Relaxed structures: HfTiZr2O8

A uniaxial stress strained HfTiZr2O8 along [001]. Positive strain is tensile. The atoms and the rest of the lattice relaxed, so that the only stress is the imposed one.

HfTiZr2O8 (P-42m), -1.5% uniaxial strain along [001], relaxed in PBE (VASP):
{"group": "P-42m", "cell": {"a": 5.123, "c": 5.012}, "sites": [["Hf", "1d", 0.5, 0.5, 0], ["O", "4n", 0.2096, 0.2096, 0.783], ["O", "4n", 0.2957, 0.2957, 0.2881], ["Ti", "1a", 0, 0, 0], ["Zr", "2f", 0, 0.5, 0.5]]}

HfTiZr2O8 (P-42m), +1.5% uniaxial strain along [001], relaxed in PBE (VASP) (doubtful):
{"group": "P-42m", "cell": {"a": 5.078, "c": 5.165}, "sites": [["Hf", "1d", 0.5, 0.5, 0], ["O", "4n", 0.2156, 0.2156, 0.7965], ["O", "4n", 0.2929, 0.2929, 0.2964], ["Ti", "1a", 0, 0, 0], ["Zr", "2f", 0, 0.5, 0.5]]}

HfTiZr2O8 (P-42m), +3% uniaxial strain along [001], relaxed in PBE (VASP) (doubtful):
{"group": "P-42m", "cell": {"a": 5.058, "c": 5.241}, "sites": [["Hf", "1d", 0.5, 0.5, 0], ["O", "4n", 0.22, 0.22, 0.8058], ["O", "4n", 0.2896, 0.2896, 0.3022], ["Ti", "1a", 0, 0, 0], ["Zr", "2f", 0, 0.5, 0.5]]}

HfTiZr2O8 (P-42m), +3% uniaxial strain along [001], other dimensions held, relaxed in PBE (VASP) (doubtful):
{"group": "P-42m", "cell": {"a": 5.101, "c": 5.241}, "sites": [["Hf", "1d", 0.5, 0.5, 0], ["O", "4n", 0.2183, 0.2183, 0.8046], ["O", "4n", 0.2915, 0.2915, 0.3021], ["Ti", "1a", 0, 0, 0], ["Zr", "2f", 0, 0.5, 0.5]]}
